Crystal record: Fe3Rh2PdNi6 (Pmm2)

Fe3Rh2PdNi6 was derived from Fe3Co2PdNi6 (Pmm2; itself made from Ni3Fe by substitution) by replacing Co by Rh.

PBEsol: plane-wave DFT (our DFT code), gave the structure
HSE06: hybrid DFT (our DFT code), relaxed for itself
MACE-MPA-0: machine-learned potential, relaxed for itself
r2SCAN: meta-GGA DFT (VASP), at the PBEsol geometry

Computing times, on virtual CPUs of a shared AMD EPYC server
Method | k-points | One run
PBEsol (our DFT code) | 9×9×3 | 3.3 min on 1 CPU
r2SCAN (VASP) | 9×9×3 | not given
TM (VASP) | 9×9×3 | not given
HSE06 (our DFT code) | 9×9×3 | 2.2 min on 16 CPUs
HSE12s (our DFT code) | 9×9×3 | 2.9 min on 16 CPUs
MACE-MPA-0 | n/a | under 1 s on 1 CPU
One run is the wall time to compute the 12-atom cell from scratch, at fixed geometry with those k-points, plus any analysis of its bands, orbitals and charges, which differs between methods.

HSE06 tends to make a metal's bands too wide and its moments too large, so a GGA is often nearer to measurement. The density of states is a broadened average over interpolated bands, and can be 20% or more from the value at the Fermi level itself. The spins were started parallel, and another order may lie lower.

Property | Method and value
Formation energy (eV/atom) | PBEsol gives −0.048, HSE06 gives −0.289, MACE-MPA-0 gives −0.060
Spin moment per atom (μB) | PBEsol gives 1.18, HSE06 gives 1.43, r2SCAN gives 1.30
Volume per atom (Å³) | PBEsol gives 11.63, HSE06 gives 12.23, MACE-MPA-0 gives 12.27
Bulk modulus (GPa) | MACE-MPA-0 gives 198
Density of states within 0.4 eV of E_F (states/eV per atom) | PBEsol gives 0.94, HSE06 gives 0.26, r2SCAN gives 0.60

It has no band gap in PBEsol, and the states at the Fermi level are mainly Ni d and Rh d. It has none in HSE06 either.

At 0 K, MACE-MPA-0 finds no imaginary vibration in a supercell of 48 atoms.

The crystal is orthorhombic (Pmm2). Its primitive cell in extended XYZ format, in Å:
12
Lattice="3.5831 0 0 0 3.6022 0 0 0 10.8151" pbc="T T T"
Fe 0 0 0.069
Fe 0 0 7.213
Fe 0 0 3.539
Rh 1.792 0 8.978
Rh 1.792 1.801 0.063
Ni 0 1.801 8.971
Ni 0 1.801 5.37
Ni 1.792 1.801 7.186
Ni 0 1.801 1.872
Ni 1.792 0 1.875
Ni 1.792 1.801 3.567
Pd 1.792 0 5.372